Relaxed structures: Sr2PdAg

Films of Sr2PdAg with (110) faces were cut to different thicknesses. Each has the bulk's composition, and bare surfaces. The in-plane lattice was held at the bulk's, and all atoms relaxed.

The (110) surface of Sr2PdAg (Fm-3m), 5.3 Å film, relaxed in r2SCAN:
8
Lattice="5.3675 0 0 0 7.5908 0 0 0 15.6461" pbc="T T F"
Sr 0 1.934 6.3
Sr 0 5.657 6.3
Ag 2.684 0 6.828
Pd 2.684 3.795 7.127
Pd 0 0 8.519
Ag 0 3.795 8.819
Sr 2.684 1.861 9.346
Sr 2.684 5.729 9.346

The (110) surface of Sr2PdAg (Fm-3m), 5.3 Å film, relaxed in PBEsol:
8
Lattice="5.2916 0 0 0 7.4834 0 0 0 15.6461" pbc="T T F"
Sr 0 1.907 6.306
Sr 0 5.577 6.306
Ag 2.646 0 6.861
Pd 2.646 3.742 7.139
Pd 0 0 8.507
Ag 0 3.742 8.785
Sr 2.646 1.835 9.34
Sr 2.646 5.649 9.34

The (110) surface of Sr2PdAg (Fm-3m), 7.9 Å film, relaxed in r2SCAN:
12
Lattice="5.3675 0 0 0 7.5908 0 0 0 18.2922" pbc="T T F"
Sr 0 1.936 6.405
Sr 0 5.654 6.405
Ag 2.684 0 6.524
Pd 2.684 3.795 6.803
Pd 0 0 9.146
Sr 2.684 1.871 9.146
Ag 0 3.795 9.146
Sr 2.684 5.72 9.146
Pd 2.684 3.795 11.489
Ag 2.684 0 11.768
Sr 0 1.936 11.887
Sr 0 5.654 11.887

The (110) surface of Sr2PdAg (Fm-3m), 7.9 Å film, relaxed in PBEsol:
12
Lattice="5.2916 0 0 0 7.4834 0 0 0 18.2922" pbc="T T F"
Sr 0 1.909 6.441
Sr 0 5.575 6.441
Ag 2.646 0 6.569
Pd 2.646 3.742 6.832
Pd 0 0 9.146
Sr 2.646 1.842 9.146
Ag 0 3.742 9.146
Sr 2.646 5.641 9.146
Pd 2.646 3.742 11.46
Ag 2.646 0 11.723
Sr 0 1.909 11.851
Sr 0 5.575 11.851

The (110) surface of Sr2PdAg (Fm-3m), 10.6 Å film, relaxed in r2SCAN:
16
Lattice="5.3675 0 0 0 7.5908 0 0 0 20.9382" pbc="T T F"
Sr 0 1.923 6.267
Sr 0 5.668 6.267
Ag 2.684 0 6.686
Pd 2.684 3.795 6.91
Pd 0 0 8.703
Ag 0 3.795 8.819
Sr 2.684 1.884 9.213
Sr 2.684 5.707 9.213
Sr 0 1.911 11.726
Sr 0 5.68 11.726
Ag 2.684 0 12.119
Pd 2.684 3.795 12.236
Pd 0 0 14.028
Ag 0 3.795 14.253
Sr 2.684 1.872 14.671
Sr 2.684 5.719 14.671

The (110) surface of Sr2PdAg (Fm-3m), 10.6 Å film, relaxed in PBEsol:
16
Lattice="5.2916 0 0 0 7.4834 0 0 0 20.9382" pbc="T T F"
Sr 0 1.896 6.302
Sr 0 5.587 6.302
Ag 2.646 0 6.76
Pd 2.646 3.742 6.961
Pd 0 0 8.693
Ag 0 3.742 8.813
Sr 2.646 1.858 9.24
Sr 2.646 5.625 9.24
Sr 0 1.883 11.698
Sr 0 5.6 11.698
Ag 2.646 0 12.125
Pd 2.646 3.742 12.245
Pd 0 0 13.977
Ag 0 3.742 14.178
Sr 2.646 1.846 14.637
Sr 2.646 5.638 14.637

The (110) surface of Sr2PdAg (Fm-3m), 13.2 Å film, relaxed in r2SCAN:
20
Lattice="5.3675 0 0 0 7.5908 0 0 0 23.5843" pbc="T T F"
Sr 0 1.929 6.269
Sr 0 5.662 6.269
Ag 2.684 0 6.59
Pd 2.684 3.795 6.804
Pd 0 0 8.767
Ag 0 3.795 8.897
Sr 2.684 1.893 9.136
Sr 2.684 5.698 9.136
Ag 2.684 0 11.792
Sr 0 1.921 11.792
Pd 2.684 3.795 11.792
Sr 0 5.67 11.792
Sr 2.684 1.893 14.448
Sr 2.684 5.698 14.448
Ag 0 3.795 14.687
Pd 0 0 14.817
Pd 2.684 3.795 16.78
Ag 2.684 0 16.994
Sr 0 1.929 17.316
Sr 0 5.662 17.316

The (110) surface of Sr2PdAg (Fm-3m), 13.2 Å film, relaxed in PBEsol:
20
Lattice="5.2916 0 0 0 7.4834 0 0 0 23.5843" pbc="T T F"
Sr 0 1.903 6.332
Sr 0 5.58 6.332
Ag 2.646 0 6.68
Pd 2.646 3.742 6.869
Pd 0 0 8.782
Ag 0 3.742 8.923
Sr 2.646 1.867 9.176
Sr 2.646 5.617 9.176
Ag 2.646 0 11.792
Sr 0 1.894 11.792
Pd 2.646 3.742 11.792
Sr 0 5.589 11.792
Sr 2.646 1.867 14.408
Sr 2.646 5.617 14.408
Ag 0 3.742 14.661
Pd 0 0 14.802
Pd 2.646 3.742 16.715
Ag 2.646 0 16.905
Sr 0 1.903 17.253
Sr 0 5.58 17.253
